Crystal record: NbPdTe2 (P21/c)

The starting structure is a calculated one from the Alexandria database (agm003619162).

Structure relaxed by r2SCAN+D3(BJ) in our DFT code. Relaxed separately: rVV10 (our DFT code).

Computing times, on virtual CPUs of a shared Intel Xeon server
Method | k-points | One run
r2SCAN+D3(BJ) (our DFT code) | 4×5×4 | 2.6 min on 4 CPUs
r2SCAN+D3(BJ) (VASP) | 4×5×4 | not given
rVV10 (our DFT code) | 4×5×4 | 3.6 min on 2 CPUs
HSE06+D3(BJ) (our DFT code) | 4×5×4 | 3.1 min on 12 CPUs
One run is the wall time to compute the 16-atom cell from scratch, at fixed geometry with those k-points, plus any analysis of its bands, orbitals and charges, which differs between methods.

The density of states is a broadened average over interpolated bands, and can be 20% or more from the value at the Fermi level itself.

The crystal is monoclinic (P21/c). Its primitive cell in POSCAR format:
NbPdTe2
1.0
8.3176 0 -0.1022
0 6.3809 0
-3.9265 0 7.3762
Nb Pd Te
4 4 8
Direct
0.0224 0.5193 0.8095
0.9776 0.4807 0.1905
0.9776 0.0193 0.6905
0.0224 0.9807 0.3095
0.1308 0.1438 0.0598
0.8692 0.8562 0.9402
0.8692 0.6438 0.4402
0.1308 0.3562 0.5598
0.2247 0.7308 0.1397
0.7753 0.2692 0.8603
0.7753 0.2308 0.3603
0.2247 0.7692 0.6397
0.3283 0.2403 0.4084
0.6717 0.7597 0.5916
0.6717 0.7403 0.0916
0.3283 0.2597 0.9084

Formation energy (eV/atom): r2SCAN+D3(BJ) gives −0.479, rVV10 gives −0.359
Volume per atom (Å³): r2SCAN+D3(BJ) gives 24.31, rVV10 gives 25.37
Bulk modulus (GPa): rVV10 gives 43
Density of states within 0.4 eV of E_F (states/eV per atom): r2SCAN+D3(BJ) gives 0.44, rVV10 gives 0.53
Shear modulus (GPa): rVV10 gives 16
Highest phonon at Γ (cm⁻¹): rVV10 gives 219

It has no band gap in r2SCAN+D3(BJ).

At 0 K, rVV10 finds no imaginary vibration at the zone centre.